Crystal record: LaCu4Ag2 (I4/mmm)

LaCu4Ag2 was modelled from LaPd4Ag2 (I4/mmm) by replacing Pd by Cu.

Structure relaxed by r2SCAN in our DFT code. Relaxed separately: PBEsol (our DFT code).

Computing times, on virtual CPUs of a shared AMD EPYC server
Method | k-points | One run
r2SCAN (our DFT code) | 9×9×9 | 62 s on 1 CPU
PBEsol (our DFT code) | 9×9×9 | 41 s on 1 CPU
SCAN (GPAW) | 9×9×9 | not given
HSE06 (our DFT code) | 7×7×7 | 60 s on 6 CPUs
HSEsol+SOC (our DFT code) | 7×7×7 | 2.3 min on 16 CPUs
One run is the wall time to compute the 7-atom cell from scratch, at fixed geometry with those k-points, plus any analysis of its bands, orbitals and charges, which differs between methods.

The resistivity is only the part that phonons cause in a perfect, ordered crystal, by the Boltzmann equation with harmonic phonons and no thermal expansion. In tests, half of 74 compounds measured 1.1 to 2 times r2SCAN's value, or 1.2 to 2.1 times PBEsol's, in part from their defects. A quarter measured more, carbides often several times as much, and a few about a third less than was computed. With a mean free path under about 3 nm a real metal's resistivity begins to saturate. That is left out, and may be why PBEsol puts titanium's and vanadium's about 25% high. Vanadium's is 60% high in r2SCAN, which makes its coupling too strong. The mean over directions is the inverse of the mean conductivity, and is near a polycrystal's value.

Formation energy (eV/atom): r2SCAN gives −0.063, PBEsol gives −0.072
Volume per atom (Å³): r2SCAN gives 16.60, PBEsol gives 16.09
Resistivity from phonons at 300 K (mean over directions), in μΩ cm: r2SCAN gives 53.5, PBEsol gives 37.5
Bulk modulus (GPa): PBEsol gives 107

It has no band gap in r2SCAN. It has none in HSE06 or HSEsol+SOC either.

At 0 K, r2SCAN finds no imaginary vibration in a supercell of 56 atoms.

The crystal is tetragonal (I4/mmm). Its primitive cell in POSCAR format:
LaCu4Ag2
1.0
-3.2958 3.2958 2.6745
3.2958 -3.2958 2.6745
3.2958 3.2958 -2.6745
Cu Ag La
4 2 1
Direct
0.3165 0.3165 0.633
0.6835 0.6835 0.367
0.3165 0.6835 0
0.6835 0.3165 0
0.75 0.25 0.5
0.25 0.75 0.5
0 0 0